Relaxed structures: TiAl2

The outermost plane of Al on both faces of a (001) film of TiAl2 was replaced by Si, Ga or Ge. The film has 12 atoms in its cell. They relaxed, at the in-plane lattice that an earlier step gave it.

A (001) film of TiAl2, about 12 Å thick, relaxed in LDA (VASP):
12
Lattice="3.894 0 0 0 3.894 0 0 0 23.1223" pbc="T T F"
Al 0 0 6.461
Ti 1.947 1.947 6.756
Al 1.947 0 8.547
Al 0 1.947 8.547
Ti 1.947 1.947 10.437
Al 0 0 10.631
Al 0 1.947 12.491
Ti 1.947 0 12.685
Al 0 0 14.575
Al 1.947 1.947 14.575
Ti 1.947 0 16.366
Al 0 1.947 16.661

A (001) film of TiAl2, about 12 Å thick, relaxed in PBE (CP2K):
12
Lattice="3.894 0 0 0 3.894 0 0 0 23.1223" pbc="T T F"
Al 0 0 6.343
Ti 1.947 1.947 6.63
Al 1.947 0 8.474
Al 0 1.947 8.476
Ti 1.947 1.947 10.411
Al 0 0 10.602
Al 0 1.947 12.52
Ti 1.947 0 12.712
Al 0 0 14.646
Al 1.947 1.947 14.648
Ti 1.947 0 16.492
Al 0 1.947 16.779

A (001) film of TiAl2, about 12 Å thick, with Si for the outermost Al, relaxed in LDA (VASP):
12
Lattice="3.894 0 0 0 3.894 0 0 0 23.1668" pbc="T T F"
Si 0 0 6.598
Ti 1.947 1.947 6.745
Al 1.947 0 8.586
Al 0 1.947 8.584
Ti 1.947 1.947 10.448
Al 0 0 10.665
Al 0 1.947 12.502
Ti 1.947 0 12.719
Al 0 0 14.583
Al 1.947 1.947 14.581
Ti 1.947 0 16.422
Si 0 1.947 16.569

A (001) film of TiAl2, about 12 Å thick, with Si for the outermost Al, relaxed in PBE (CP2K):
12
Lattice="3.894 0 0 0 3.894 0 0 0 23.1668" pbc="T T F"
Si 0 0 6.473
Ti 1.947 1.947 6.619
Al 1.947 0 8.513
Al 0 1.947 8.514
Ti 1.947 1.947 10.419
Al 0 0 10.638
Al 0 1.947 12.529
Ti 1.947 0 12.748
Al 0 0 14.653
Al 1.947 1.947 14.654
Ti 1.947 0 16.548
Si 0 1.947 16.694

A (001) film of TiAl2, about 12 Å thick, with Ga for the outermost Al, relaxed in LDA (VASP):
12
Lattice="3.894 0 0 0 3.894 0 0 0 23.1668" pbc="T T F"
Ga 0 0 6.523
Ti 1.947 1.947 6.77
Al 1.947 0 8.575
Al 0 1.947 8.575
Ti 1.947 1.947 10.455
Al 0 0 10.654
Al 0 1.947 12.513
Ti 1.947 0 12.712
Al 0 0 14.591
Al 1.947 1.947 14.592
Ti 1.947 0 16.397
Ga 0 1.947 16.644

A (001) film of TiAl2, about 12 Å thick, with Ga for the outermost Al, relaxed in PBE (CP2K):
12
Lattice="3.894 0 0 0 3.894 0 0 0 23.1668" pbc="T T F"
Ga 0 0 6.367
Ti 1.947 1.947 6.655
Al 1.947 0 8.511
Al 0 1.947 8.512
Ti 1.947 1.947 10.434
Al 0 0 10.626
Al 0 1.947 12.541
Ti 1.947 0 12.732
Al 0 0 14.654
Al 1.947 1.947 14.656
Ti 1.947 0 16.512
Ga 0 1.947 16.799

A (001) film of TiAl2, about 12 Å thick, with Ge for the outermost Al, relaxed in LDA (VASP):
12
Lattice="3.894 0 0 0 3.894 0 0 0 23.1668" pbc="T T F"
Ge 0 0 6.489
Ti 1.947 1.947 6.748
Al 1.947 0 8.596
Al 0 1.947 8.595
Ti 1.947 1.947 10.45
Al 0 0 10.664
Al 0 1.947 12.503
Ti 1.947 0 12.717
Al 0 0 14.572
Al 1.947 1.947 14.57
Ti 1.947 0 16.419
Ge 0 1.947 16.677

A (001) film of TiAl2, about 12 Å thick, with Ge for the outermost Al, relaxed in PBE (CP2K):
12
Lattice="3.894 0 0 0 3.894 0 0 0 23.1668" pbc="T T F"
Ge 0 0 6.308
Ti 1.947 1.947 6.624
Al 1.947 0 8.525
Al 0 1.947 8.527
Ti 1.947 1.947 10.423
Al 0 0 10.636
Al 0 1.947 12.53
Ti 1.947 0 12.743
Al 0 0 14.639
Al 1.947 1.947 14.642
Ti 1.947 0 16.543
Ge 0 1.947 16.858
